Relaxed structures: LaZnAsO

In LaZnAsO, every Zn atom was replaced by Mg, Cd or Hg. Each began in the structure of LaZnAsO, and the atoms and the lattice relaxed within its symmetry.

LaZnAsO (P4/nmm), relaxed in optB88-vdW+U (VASP):
{"group": "P4/nmm", "origin": 2, "cell": {"a": 4.102, "c": 9.084}, "sites": [["As", "2c", 0.25, 0.25, 0.1714], ["La", "2c", 0.25, 0.25, 0.6342], ["O", "2b", 0.25, 0.75, 0.5], ["Zn", "2a", 0.25, 0.75, 0]]}

LaZnAsO (P4/nmm), relaxed in LDA (CP2K):
{"group": "P4/nmm", "origin": 2, "cell": {"a": 4.03, "c": 8.882}, "sites": [["As", "2c", 0.25, 0.25, 0.173], ["La", "2c", 0.25, 0.25, 0.6374], ["O", "2b", 0.25, 0.75, 0.5], ["Zn", "2a", 0.25, 0.75, 0]]}

LaMgAsO (P4/nmm), relaxed in PBEsol (our DFT code):
{"group": "P4/nmm", "origin": 2, "cell": {"a": 4.179, "c": 9.075}, "sites": [["As", "2c", 0.25, 0.25, 0.1798], ["La", "2c", 0.25, 0.25, 0.6262], ["Mg", "2a", 0.25, 0.75, 0], ["O", "2b", 0.25, 0.75, 0.5]]}

LaMgAsO (P4/nmm), relaxed in r2SCAN (our DFT code):
{"group": "P4/nmm", "origin": 2, "cell": {"a": 4.212, "c": 9.213}, "sites": [["As", "2c", 0.25, 0.25, 0.1741], ["La", "2c", 0.25, 0.25, 0.6255], ["Mg", "2a", 0.25, 0.75, 0], ["O", "2b", 0.25, 0.75, 0.5]]}

LaMgAsO (P4/nmm), relaxed in r2SCAN+rVV10 (our DFT code):
{"group": "P4/nmm", "origin": 2, "cell": {"a": 4.2, "c": 9.146}, "sites": [["As", "2c", 0.25, 0.25, 0.1754], ["La", "2c", 0.25, 0.25, 0.6262], ["Mg", "2a", 0.25, 0.75, 0], ["O", "2b", 0.25, 0.75, 0.5]]}

LaMgAsO (P4/nmm), relaxed in LDA (CP2K):
{"group": "P4/nmm", "origin": 2, "cell": {"a": 4.156, "c": 9.018}, "sites": [["As", "2c", 0.25, 0.25, 0.1806], ["La", "2c", 0.25, 0.25, 0.6278], ["Mg", "2a", 0.25, 0.75, 0], ["O", "2b", 0.25, 0.75, 0.5]]}

LaCdAsO (P4/nmm), relaxed in PBEsol (our DFT code):
{"group": "P4/nmm", "origin": 2, "cell": {"a": 4.189, "c": 9.096}, "sites": [["As", "2c", 0.25, 0.25, 0.1949], ["Cd", "2a", 0.25, 0.75, 0], ["La", "2c", 0.25, 0.25, 0.6265], ["O", "2b", 0.25, 0.75, 0.5]]}

LaCdAsO (P4/nmm), relaxed in r2SCAN (our DFT code):
{"group": "P4/nmm", "origin": 2, "cell": {"a": 4.229, "c": 9.302}, "sites": [["As", "2c", 0.25, 0.25, 0.1905], ["Cd", "2a", 0.25, 0.75, 0], ["La", "2c", 0.25, 0.25, 0.6243], ["O", "2b", 0.25, 0.75, 0.5]]}

LaCdAsO (P4/nmm), relaxed in r2SCAN+rVV10 (our DFT code):
{"group": "P4/nmm", "origin": 2, "cell": {"a": 4.213, "c": 9.208}, "sites": [["As", "2c", 0.25, 0.25, 0.1922], ["Cd", "2a", 0.25, 0.75, 0], ["La", "2c", 0.25, 0.25, 0.6256], ["O", "2b", 0.25, 0.75, 0.5]]}

LaCdAsO (P4/nmm), relaxed in LDA (CP2K):
{"group": "P4/nmm", "origin": 2, "cell": {"a": 4.17, "c": 9.025}, "sites": [["As", "2c", 0.25, 0.25, 0.1958], ["Cd", "2a", 0.25, 0.75, 0], ["La", "2c", 0.25, 0.25, 0.6283], ["O", "2b", 0.25, 0.75, 0.5]]}

LaHgAsO (P4/nmm), relaxed in PBEsol (our DFT code):
{"group": "P4/nmm", "origin": 2, "cell": {"a": 4.214, "c": 8.988}, "sites": [["As", "2c", 0.25, 0.25, 0.2022], ["Hg", "2a", 0.25, 0.75, 0], ["La", "2c", 0.25, 0.25, 0.6275], ["O", "2b", 0.25, 0.75, 0.5]]}

LaHgAsO (P4/nmm), relaxed in optB88-vdW+U (VASP):
{"group": "P4/nmm", "origin": 2, "cell": {"a": 4.276, "c": 9.174}, "sites": [["As", "2c", 0.25, 0.25, 0.2047], ["Hg", "2a", 0.25, 0.75, 0], ["La", "2c", 0.25, 0.25, 0.6253], ["O", "2b", 0.25, 0.75, 0.5]]}

LaHgAsO (P4/nmm), relaxed in r2SCAN+rVV10 (our DFT code):
{"group": "P4/nmm", "origin": 2, "cell": {"a": 4.233, "c": 9.117}, "sites": [["As", "2c", 0.25, 0.25, 0.1996], ["Hg", "2a", 0.25, 0.75, 0], ["La", "2c", 0.25, 0.25, 0.6265], ["O", "2b", 0.25, 0.75, 0.5]]}

LaHgAsO (P4/nmm), relaxed in LDA (CP2K):
{"group": "P4/nmm", "origin": 2, "cell": {"a": 4.193, "c": 8.918}, "sites": [["As", "2c", 0.25, 0.25, 0.2033], ["Hg", "2a", 0.25, 0.75, 0], ["La", "2c", 0.25, 0.25, 0.6294], ["O", "2b", 0.25, 0.75, 0.5]]}

LaCdAsO (P4/nmm), held on the lattice of LaZnAsO, relaxed in HSE06 (our DFT code):
{"group": "P4/nmm", "origin": 2, "cell": {"a": 4.095, "c": 9.131}, "sites": [["As", "2c", 0.25, 0.25, 0.1947], ["Cd", "2a", 0.25, 0.75, 0], ["La", "2c", 0.25, 0.25, 0.6294], ["O", "2b", 0.25, 0.75, 0.5]]}

LaCdAsO (P4/nmm), held on the lattice of LaZnAsO, relaxed in PBEsol (our DFT code):
{"group": "P4/nmm", "origin": 2, "cell": {"a": 4.053, "c": 8.938}, "sites": [["As", "2c", 0.25, 0.25, 0.1993], ["Cd", "2a", 0.25, 0.75, 0], ["La", "2c", 0.25, 0.25, 0.6334], ["O", "2b", 0.25, 0.75, 0.5]]}

LaCdAsO (P4/nmm), held on the lattice of LaZnAsO, relaxed in r2SCAN (our DFT code):
{"group": "P4/nmm", "origin": 2, "cell": {"a": 4.09, "c": 9.108}, "sites": [["As", "2c", 0.25, 0.25, 0.1952], ["Cd", "2a", 0.25, 0.75, 0], ["La", "2c", 0.25, 0.25, 0.6311], ["O", "2b", 0.25, 0.75, 0.5]]}

LaCdAsO (P4/nmm), held on the lattice of LaZnAsO, relaxed in r2SCAN+rVV10 (our DFT code):
{"group": "P4/nmm", "origin": 2, "cell": {"a": 4.076, "c": 9.027}, "sites": [["As", "2c", 0.25, 0.25, 0.1966], ["Cd", "2a", 0.25, 0.75, 0], ["La", "2c", 0.25, 0.25, 0.6323], ["O", "2b", 0.25, 0.75, 0.5]]}

LaCdAsO (P4/nmm), held on the lattice of LaZnAsO, relaxed in LDA (CP2K):
{"group": "P4/nmm", "origin": 2, "cell": {"a": 4.03, "c": 8.882}, "sites": [["As", "2c", 0.25, 0.25, 0.2002], ["Cd", "2a", 0.25, 0.75, 0], ["La", "2c", 0.25, 0.25, 0.6351], ["O", "2b", 0.25, 0.75, 0.5]]}
